Relaxed structures: GaAl2P2Sb

In GaAl2P2Sb, every Ga atom was replaced by B or In. Each began in the structure of GaAl2P2Sb, and the atoms and the lattice relaxed within its symmetry.

GaAl2P2Sb (P3m1), relaxed in PBEsol (VASP):
{"group": "P3m1", "cell": {"a": 4.015, "c": 9.872}, "sites": [["Al", "1b", "1/3", "2/3", 0.3323], ["Al", "1c", "2/3", "1/3", 0.6459], ["Ga", "1a", 0, 0, 0.0223], ["P", "1a", 0, 0, 0.2606], ["P", "1b", "1/3", "2/3", 0.5735], ["Sb", "1c", "2/3", "1/3", 0.9153]]}

InAl2P2Sb (P3m1), relaxed in PBEsol (VASP):
{"group": "P3m1", "cell": {"a": 4.071, "c": 10.235}, "sites": [["Al", "1b", "1/3", "2/3", 0.3403], ["Al", "1c", "2/3", "1/3", 0.638], ["In", "1a", 0, 0, 0.0275], ["P", "1a", 0, 0, 0.2743], ["P", "1b", "1/3", "2/3", 0.5726], ["Sb", "1c", "2/3", "1/3", 0.8974]]}

InAl2P2Sb (P3m1), held on the lattice of GaAl2P2Sb, relaxed in PBEsol (VASP):
{"group": "P3m1", "cell": {"a": 4.014, "c": 9.871}, "sites": [["Al", "1b", "1/3", "2/3", 0.3389], ["Al", "1c", "2/3", "1/3", 0.6334], ["In", "1a", 0, 0, 0.0288], ["P", "1a", 0, 0, 0.2784], ["P", "1b", "1/3", "2/3", 0.5747], ["Sb", "1c", "2/3", "1/3", 0.8957]]}
